Relaxed structures: TiCoPtAl

A uniaxial stress strained TiCoPtAl along [010]. Positive strain is tensile. Indices refer to the conventional cell of the ordered crystal (Pmma). The atoms and the rest of the lattice relaxed, so that the only stress is the imposed one.

TiCoPtAl (Pmma), relaxed in PBEsol (VASP):
{"group": "Pmma", "cell": {"a": 5.447, "b": 3.647, "c": 5.46}, "sites": [["Al", "2d", 0, 0.5, 0.5], ["Co", "2b", 0, 0.5, 0], ["Pt", "2e", 0.25, 0, 0.7221], ["Ti", "2e", 0.25, 0, 0.1924]]}

TiCoPtAl (Pmma), -0.75% uniaxial strain along [010], relaxed in r2SCAN (VASP):
{"group": "Pmma", "cell": {"a": 5.487, "b": 3.651, "c": 5.48}, "sites": [["Al", "2d", 0, 0.5, 0.5], ["Co", "2b", 0, 0.5, 0], ["Pt", "2e", 0.25, 0, 0.7207], ["Ti", "2e", 0.25, 0, 0.1928]]}

TiCoPtAl (Pmma), -0.75% uniaxial strain along [010], relaxed in PBEsol (VASP):
{"group": "Pmma", "cell": {"a": 5.459, "b": 3.619, "c": 5.482}, "sites": [["Al", "2d", 0, 0.5, 0.5], ["Co", "2b", 0, 0.5, 0], ["Pt", "2e", 0.25, 0, 0.7232], ["Ti", "2e", 0.25, 0, 0.1925]]}

TiCoPtAl (Pmma), +0.75% uniaxial strain along [010], relaxed in r2SCAN (VASP):
{"group": "Pmma", "cell": {"a": 5.463, "b": 3.707, "c": 5.439}, "sites": [["Al", "2d", 0, 0.5, 0.5], ["Co", "2b", 0, 0.5, 0], ["Pt", "2e", 0.25, 0, 0.7187], ["Ti", "2e", 0.25, 0, 0.1928]]}

TiCoPtAl (Pmma), +0.75% uniaxial strain along [010], relaxed in PBEsol (VASP):
{"group": "Pmma", "cell": {"a": 5.435, "b": 3.674, "c": 5.438}, "sites": [["Al", "2d", 0, 0.5, 0.5], ["Co", "2b", 0, 0.5, 0], ["Pt", "2e", 0.25, 0, 0.7208], ["Ti", "2e", 0.25, 0, 0.1923]]}

TiCoPtAl (Pmma), +1.5% uniaxial strain along [010], relaxed in r2SCAN (VASP):
{"group": "Pmma", "cell": {"a": 5.451, "b": 3.734, "c": 5.419}, "sites": [["Al", "2d", 0, 0.5, 0.5], ["Co", "2b", 0, 0.5, 0], ["Pt", "2e", 0.25, 0, 0.7176], ["Ti", "2e", 0.25, 0, 0.1927]]}

TiCoPtAl (Pmma), +1.5% uniaxial strain along [010], relaxed in PBEsol (VASP):
{"group": "Pmma", "cell": {"a": 5.424, "b": 3.701, "c": 5.417}, "sites": [["Al", "2d", 0, 0.5, 0.5], ["Co", "2b", 0, 0.5, 0], ["Pt", "2e", 0.25, 0, 0.7195], ["Ti", "2e", 0.25, 0, 0.1921]]}

TiCoPtAl (Pmma), +1.5% uniaxial strain along [010], other dimensions held, relaxed in r2SCAN (VASP):
{"group": "Pmma", "cell": {"a": 5.475, "b": 3.734, "c": 5.459}, "sites": [["Al", "2d", 0, 0.5, 0.5], ["Co", "2b", 0, 0.5, 0], ["Pt", "2e", 0.25, 0, 0.718], ["Ti", "2e", 0.25, 0, 0.1917]]}

TiCoPtAl (Pmma), +1.5% uniaxial strain along [010], other dimensions held, relaxed in PBEsol (VASP):
{"group": "Pmma", "cell": {"a": 5.447, "b": 3.701, "c": 5.46}, "sites": [["Al", "2d", 0, 0.5, 0.5], ["Co", "2b", 0, 0.5, 0], ["Pt", "2e", 0.25, 0, 0.72], ["Ti", "2e", 0.25, 0, 0.1909]]}
